Relaxed structures: YGe2NbO8

In YGe2NbO8, one Ge atom in 6 (site 1 of 2) was replaced by Fe, Sb or Bi. All runs used one cell of 36 atoms, in which the atoms and the lattice relaxed.

YGe2NbO8 (I-4m2), relaxed in SOGGA (VASP):
{"group": "I-4m2", "cell": {"a": 6.754, "c": 6.201}, "sites": [["Ge", "2b", 0, 0, 0.5], ["Ge", "2c", 0, 0.5, 0.25], ["Nb", "2d", 0, 0.5, 0.75], ["O", "8i", 0, 0.199, 0.6831], ["O", "8i", 0, 0.3239, 0.0435], ["Y", "2a", 0, 0, 0]]}

Fe substituting for Ge (site 1 of 2) in YGe2NbO8 (I-4m2), 1 in 6, spin-polarized, relaxed in r2SCAN (VASP):
{"group": "I-4m2", "cell": {"a": 6.792, "c": 18.683}, "sites": [["Fe", "2a", 0, 0, 0], ["Ge", "2c", 0, 0.5, 0.25], ["Ge", "4e", 0, 0, 0.3331], ["Ge", "4f", 0, 0.5, 0.5829], ["Nb", "2d", 0, 0.5, 0.75], ["Nb", "4f", 0, 0.5, 0.084], ["O", "8i", 0, 0.199, 0.3932], ["O", "8i", 0, 0.199, 0.7274], ["O", "8i", 0, 0.204, 0.0603], ["O", "8i", 0, 0.3236, 0.515], ["O", "8i", 0, 0.3238, 0.182], ["O", "8i", 0, 0.3241, 0.8487], ["Y", "2b", 0, 0, 0.5], ["Y", "4e", 0, 0, 0.166]]}

Fe substituting for Ge (site 1 of 2) in YGe2NbO8 (I-4m2), 1 in 6, spin-polarized, relaxed in PBEsol (VASP):
{"group": "I-4m2", "cell": {"a": 6.778, "c": 18.611}, "sites": [["Fe", "2a", 0, 0, 0], ["Ge", "2c", 0, 0.5, 0.25], ["Ge", "4e", 0, 0, 0.3329], ["Ge", "4f", 0, 0.5, 0.5828], ["Nb", "2d", 0, 0.5, 0.75], ["Nb", "4f", 0, 0.5, 0.0839], ["O", "8i", 0, 0.1987, 0.3939], ["O", "8i", 0, 0.1987, 0.7283], ["O", "8i", 0, 0.2032, 0.0602], ["O", "8i", 0, 0.3236, 0.1813], ["O", "8i", 0, 0.3236, 0.5143], ["O", "8i", 0, 0.3241, 0.8482], ["Y", "2b", 0, 0, 0.5], ["Y", "4e", 0, 0, 0.1655]]}

Fe substituting for Ge (site 1 of 2) in YGe2NbO8 (I-4m2), 1 in 6, spin-polarized, relaxed in SOGGA (VASP):
{"group": "I-4m2", "cell": {"a": 6.767, "c": 18.569}, "sites": [["Fe", "2a", 0, 0, 0], ["Ge", "2c", 0, 0.5, 0.25], ["Ge", "4e", 0, 0, 0.3329], ["Ge", "4f", 0, 0.5, 0.5828], ["Nb", "2d", 0, 0.5, 0.75], ["Nb", "4f", 0, 0.5, 0.084], ["O", "8i", 0, 0.1987, 0.3939], ["O", "8i", 0, 0.1988, 0.7282], ["O", "8i", 0, 0.2033, 0.0603], ["O", "8i", 0, 0.3236, 0.1813], ["O", "8i", 0, 0.3236, 0.5142], ["O", "8i", 0, 0.3241, 0.8481], ["Y", "2b", 0, 0, 0.5], ["Y", "4e", 0, 0, 0.1655]]}

Sb substituting for Ge (site 1 of 2) in YGe2NbO8 (I-4m2), 1 in 6, spin-polarized, relaxed in r2SCAN (VASP):
{"group": "I-4m2", "cell": {"a": 6.812, "c": 19.032}, "sites": [["Ge", "2c", 0, 0.5, 0.25], ["Ge", "4e", 0, 0, 0.3337], ["Ge", "4f", 0, 0.5, 0.5835], ["Nb", "2d", 0, 0.5, 0.75], ["Nb", "4f", 0, 0.5, 0.0891], ["O", "8i", 0, 0.1986, 0.7265], ["O", "8i", 0, 0.1997, 0.3923], ["O", "8i", 0, 0.213, 0.0677], ["O", "8i", 0, 0.3222, 0.5171], ["O", "8i", 0, 0.3236, 0.1843], ["O", "8i", 0, 0.3242, 0.8481], ["Sb", "2a", 0, 0, 0], ["Y", "2b", 0, 0, 0.5], ["Y", "4e", 0, 0, 0.1709]]}

Sb substituting for Ge (site 1 of 2) in YGe2NbO8 (I-4m2), 1 in 6, spin-polarized, relaxed in PBEsol (VASP):
{"group": "I-4m2", "cell": {"a": 6.8, "c": 18.977}, "sites": [["Ge", "2c", 0, 0.5, 0.25], ["Ge", "4e", 0, 0, 0.3337], ["Ge", "4f", 0, 0.5, 0.5833], ["Nb", "2d", 0, 0.5, 0.75], ["Nb", "4f", 0, 0.5, 0.0889], ["O", "8i", 0, 0.1985, 0.7273], ["O", "8i", 0, 0.1992, 0.3931], ["O", "8i", 0, 0.2127, 0.0687], ["O", "8i", 0, 0.3226, 0.516], ["O", "8i", 0, 0.3236, 0.1837], ["O", "8i", 0, 0.3243, 0.8475], ["Sb", "2a", 0, 0, 0], ["Y", "2b", 0, 0, 0.5], ["Y", "4e", 0, 0, 0.1709]]}

Sb substituting for Ge (site 1 of 2) in YGe2NbO8 (I-4m2), 1 in 6, spin-polarized, relaxed in SOGGA (VASP):
{"group": "I-4m2", "cell": {"a": 6.789, "c": 18.932}, "sites": [["Ge", "2c", 0, 0.5, 0.25], ["Ge", "4e", 0, 0, 0.3337], ["Ge", "4f", 0, 0.5, 0.5833], ["Nb", "2d", 0, 0.5, 0.75], ["Nb", "4f", 0, 0.5, 0.0889], ["O", "8i", 0, 0.1986, 0.7273], ["O", "8i", 0, 0.1992, 0.3931], ["O", "8i", 0, 0.2127, 0.0688], ["O", "8i", 0, 0.3227, 0.5159], ["O", "8i", 0, 0.3236, 0.1837], ["O", "8i", 0, 0.3243, 0.8475], ["Sb", "2a", 0, 0, 0], ["Y", "2b", 0, 0, 0.5], ["Y", "4e", 0, 0, 0.1709]]}

Bi substituting for Ge (site 1 of 2) in YGe2NbO8 (I-4m2), 1 in 6, spin-polarized, relaxed in r2SCAN (VASP):
{"group": "I-4m2", "cell": {"a": 6.815, "c": 19.276}, "sites": [["Bi", "2a", 0, 0, 0], ["Ge", "2c", 0, 0.5, 0.25], ["Ge", "4e", 0, 0, 0.3335], ["Ge", "4f", 0, 0.5, 0.5843], ["Nb", "2d", 0, 0.5, 0.75], ["Nb", "4f", 0, 0.5, 0.0925], ["O", "8i", 0, 0.1983, 0.7265], ["O", "8i", 0, 0.2002, 0.3913], ["O", "8i", 0, 0.2188, 0.0723], ["O", "8i", 0, 0.3205, 0.5192], ["O", "8i", 0, 0.3234, 0.1858], ["O", "8i", 0, 0.3242, 0.8475], ["Y", "2b", 0, 0, 0.5], ["Y", "4e", 0, 0, 0.1723]]}

Bi substituting for Ge (site 1 of 2) in YGe2NbO8 (I-4m2), 1 in 6, spin-polarized, relaxed in PBEsol (VASP) (doubtful):
{"group": "I-4m2", "cell": {"a": 6.806, "c": 19.175}, "sites": [["Bi", "2a", 0, 0, 0], ["Ge", "2c", 0, 0.5, 0.25], ["Ge", "4e", 0, 0, 0.3337], ["Ge", "4f", 0, 0.5, 0.5839], ["Nb", "2d", 0, 0.5, 0.75], ["Nb", "4f", 0, 0.5, 0.0916], ["O", "8i", 0, 0.1983, 0.7271], ["O", "8i", 0, 0.1994, 0.3924], ["O", "8i", 0, 0.2181, 0.0728], ["O", "8i", 0, 0.3215, 0.5175], ["O", "8i", 0, 0.3234, 0.185], ["O", "8i", 0, 0.3243, 0.8472], ["Y", "2b", 0, 0, 0.5], ["Y", "4e", 0, 0, 0.1722]]}

Bi substituting for Ge (site 1 of 2) in YGe2NbO8 (I-4m2), 1 in 6, spin-polarized, relaxed in SOGGA (VASP) (doubtful):
{"group": "I-4m2", "cell": {"a": 6.795, "c": 19.127}, "sites": [["Bi", "2a", 0, 0, 0], ["Ge", "2c", 0, 0.5, 0.25], ["Ge", "4e", 0, 0, 0.3337], ["Ge", "4f", 0, 0.5, 0.5838], ["Nb", "2d", 0, 0.5, 0.75], ["Nb", "4f", 0, 0.5, 0.0915], ["O", "8i", 0, 0.1985, 0.7271], ["O", "8i", 0, 0.1994, 0.3924], ["O", "8i", 0, 0.2179, 0.0728], ["O", "8i", 0, 0.3218, 0.5173], ["O", "8i", 0, 0.3234, 0.185], ["O", "8i", 0, 0.3243, 0.8472], ["Y", "2b", 0, 0, 0.5], ["Y", "4e", 0, 0, 0.1722]]}
